RbNaPb2Br6 (P4/mmm)

This crystal was derived from CsLiPb2Cl6 (P4/mmm; itself made from CsPbI3 by substitution) by replacing Cs by Rb, then replacing Li by Na, then replacing Cl by Br.

We optimised the atoms and lattice with plane-wave LDA in GPAW, keeping the symmetry. We then ran the hybrid HSEsol (VASP) on the result. For comparison we relaxed it with the machine-learned potential SevenNet-l3i5.

Computing times, on virtual CPUs of a shared server
Method | k-points | One run
LDA (GPAW) | 5×5×2 | 3 min on 2 CPUs
HSEsol (VASP) | 3×3×1 | not given
SevenNet-l3i5 | n/a | under 1 s on 1 CPU
One run is the wall time to compute the 10-atom cell from scratch, at fixed geometry with those k-points, plus any analysis of its bands, orbitals and charges, which differs between methods.

A machine-learned potential finds that this structure, once disturbed, distorts and gains at least 101 meV per atom. Spin-orbit coupling is left out of the properties listed below, though the crystal holds Pb. The formation energy's elemental references include the Br2 molecule.

The crystal is tetragonal (P4/mmm). Its primitive cell in extended XYZ format, in Å:
10
Lattice="5.7442 0 0 0 5.7442 0 0 0 11.5395" pbc="T T T"
Na 2.872 2.872 5.77
Br 0 2.872 8.629
Br 2.872 0 8.629
Br 0 0 0
Br 0 2.872 2.911
Br 2.872 0 2.911
Br 0 0 5.77
Rb 2.872 2.872 0
Pb 0 0 8.649
Pb 0 0 2.89

Pb has 6 Br at 2.87 to 2.89 Å.

Property | Method and value
Band gap (eV) | LDA gives 1.09, HSEsol gives 1.73
Formation energy (eV/atom) | LDA gives −1.306, SevenNet-l3i5 gives −1.207
Volume per atom (Å³) | LDA gives 38.08, SevenNet-l3i5 gives 42.30
Highest TO phonon at Γ (cm⁻¹) | LDA gives 173, SevenNet-l3i5 gives 146

In LDA the gap is direct; the valence edge is mainly Br p and Pb s; the conduction edge is mainly Pb p.

At 0 K, LDA finds it unstable, with imaginary vibration at the zone centre (down to 86i cm⁻¹).